Relaxed structures: ZrTaSn2S8

In ZrTaSn2S8, one Sn atom in 4 (site 2 of 2) was replaced by In or Sb. All runs used one cell of 24 atoms, in which the atoms and the lattice relaxed.

ZrTaSn2S8 (P2/m), relaxed in r2SCAN+D3(BJ):
{"group": "P2/m", "cell": {"a": 6.219, "b": 3.577, "c": 11.784, "beta": 90.25}, "sites": [["S", "2m", 0.3213, 0, 0.6245], ["S", "2m", 0.3343, 0, 0.1264], ["S", "2n", 0.1557, 0.5, 0.3775], ["S", "2n", 0.1658, 0.5, 0.8738], ["Sn", "1a", 0, 0, 0], ["Sn", "1e", 0.5, 0.5, 0], ["Ta", "1c", 0, 0, 0.5], ["Zr", "1h", 0.5, 0.5, 0.5]]}

ZrTaSn2S8 (P2/m), relaxed in rVV10:
{"group": "P2/m", "cell": {"a": 6.317, "b": 3.637, "c": 11.712, "beta": 90.19}, "sites": [["S", "2m", 0.3217, 0, 0.6259], ["S", "2m", 0.334, 0, 0.1302], ["S", "2n", 0.1561, 0.5, 0.3756], ["S", "2n", 0.166, 0.5, 0.87], ["Sn", "1a", 0, 0, 0], ["Sn", "1e", 0.5, 0.5, 0], ["Ta", "1c", 0, 0, 0.5], ["Zr", "1h", 0.5, 0.5, 0.5]]}

ZrTaSn2S8 (P2/m), relaxed in HSE06+D3(BJ):
{"group": "P2/m", "cell": {"a": 6.144, "b": 3.532, "c": 11.362, "beta": 90.26}, "sites": [["S", "2m", 0.3213, 0, 0.6296], ["S", "2m", 0.3343, 0, 0.1306], ["S", "2n", 0.1567, 0.5, 0.3724], ["S", "2n", 0.1658, 0.5, 0.8697], ["Sn", "1a", 0, 0, 0], ["Sn", "1e", 0.5, 0.5, 0], ["Ta", "1c", 0, 0, 0.5], ["Zr", "1h", 0.5, 0.5, 0.5]]}

In substituting for Sn (site 2 of 2) in ZrTaSn2S8 (P2/m), 1 in 4, relaxed in r2SCAN+D3(BJ):
{"group": "C2/m", "cell": {"a": 12.508, "b": 7.185, "c": 13.073, "beta": 118.27}, "sites": [["In", "2a", 0, 0, 0], ["S", "4i", 0.1022, 0.5, 0.8701], ["S", "4i", 0.1059, 0, 0.8713], ["S", "4i", 0.139, 0, 0.6241], ["S", "4i", 0.139, 0.5, 0.624], ["S", "8j", 0.0975, 0.25, 0.3742], ["S", "8j", 0.1488, 0.2545, 0.1287], ["Sn", "2b", 0, 0.5, 0], ["Sn", "4e", 0.25, 0.25, 0], ["Ta", "4h", 0, 0.2486, 0.5], ["Zr", "4i", 0.2498, 0.5, 0.5001]]}

In substituting for Sn (site 2 of 2) in ZrTaSn2S8 (P2/m), 1 in 4, relaxed in rVV10:
{"group": "C2/m", "cell": {"a": 12.689, "b": 7.294, "c": 13.143, "beta": 118.56}, "sites": [["In", "2b", 0, 0.5, 0], ["S", "4i", 0.1009, 0, 0.8675], ["S", "4i", 0.1043, 0.5, 0.8687], ["S", "4i", 0.1398, 0, 0.6251], ["S", "4i", 0.1398, 0.5, 0.6251], ["S", "8j", 0.0975, 0.25, 0.3734], ["S", "8j", 0.1499, 0.2459, 0.1313], ["Sn", "2a", 0, 0, 0], ["Sn", "4e", 0.25, 0.25, 0], ["Ta", "4h", 0, 0.2515, 0.5], ["Zr", "4i", 0.2498, 0, 0.5002]]}

In substituting for Sn (site 2 of 2) in ZrTaSn2S8 (P2/m), 1 in 4, relaxed in HSE06+D3(BJ):
{"group": "C2/m", "cell": {"a": 12.361, "b": 7.097, "c": 12.722, "beta": 118.81}, "sites": [["In", "2a", 0, 0, 0], ["S", "4i", 0.1004, 0.5, 0.8665], ["S", "4i", 0.104, 0, 0.8677], ["S", "4i", 0.1414, 0, 0.6285], ["S", "4i", 0.1415, 0.5, 0.6286], ["S", "8j", 0.0952, 0.2501, 0.3696], ["S", "8j", 0.1507, 0.2546, 0.1323], ["Sn", "2b", 0, 0.5, 0], ["Sn", "4e", 0.25, 0.25, 0], ["Ta", "4h", 0, 0.2485, 0.5], ["Zr", "4i", 0.2498, 0.5, 0.5002]]}

Sb substituting for Sn (site 2 of 2) in ZrTaSn2S8 (P2/m), 1 in 4, relaxed in r2SCAN+D3(BJ):
{"group": "C2/m", "cell": {"a": 12.468, "b": 7.168, "c": 13.328, "beta": 117.64}, "sites": [["S", "4i", 0.1043, 0.5, 0.8743], ["S", "4i", 0.1067, 0, 0.8719], ["S", "4i", 0.1387, 0.5, 0.6219], ["S", "4i", 0.1389, 0, 0.6218], ["S", "8j", 0.0986, 0.2501, 0.3759], ["S", "8j", 0.149, 0.2557, 0.1283], ["Sb", "2a", 0, 0, 0], ["Sn", "2b", 0, 0.5, 0], ["Sn", "4e", 0.25, 0.25, 0], ["Ta", "4h", 0, 0.2494, 0.5], ["Zr", "4i", 0.25, 0, 0.4998]]}

Sb substituting for Sn (site 2 of 2) in ZrTaSn2S8 (P2/m), 1 in 4, relaxed in rVV10:
{"group": "C2/m", "cell": {"a": 12.67, "b": 7.291, "c": 13.322, "beta": 118.19}, "sites": [["S", "4i", 0.1024, 0.5, 0.8706], ["S", "4i", 0.1052, 0, 0.8681], ["S", "4i", 0.1396, 0.5, 0.6236], ["S", "4i", 0.1398, 0, 0.6233], ["S", "8j", 0.0982, 0.2502, 0.3746], ["S", "8j", 0.1512, 0.2564, 0.1321], ["Sb", "2a", 0, 0, 0], ["Sn", "2b", 0, 0.5, 0], ["Sn", "4e", 0.25, 0.25, 0], ["Ta", "4h", 0, 0.2492, 0.5], ["Zr", "4i", 0.2499, 0, 0.4996]]}

Sb substituting for Sn (site 2 of 2) in ZrTaSn2S8 (P2/m), 1 in 4, relaxed in HSE06+D3(BJ):
{"group": "C2/m", "cell": {"a": 12.305, "b": 7.068, "c": 12.907, "beta": 118.17}, "sites": [["S", "4i", 0.1024, 0, 0.8702], ["S", "4i", 0.1041, 0.5, 0.8678], ["S", "4i", 0.1418, 0, 0.6271], ["S", "4i", 0.142, 0.5, 0.6272], ["S", "8j", 0.0961, 0.2499, 0.3705], ["S", "8j", 0.1509, 0.2452, 0.1325], ["Sb", "2b", 0, 0.5, 0], ["Sn", "2a", 0, 0, 0], ["Sn", "4e", 0.25, 0.25, 0], ["Ta", "4h", 0, 0.251, 0.5], ["Zr", "4i", 0.25, 0.5, 0.4998]]}
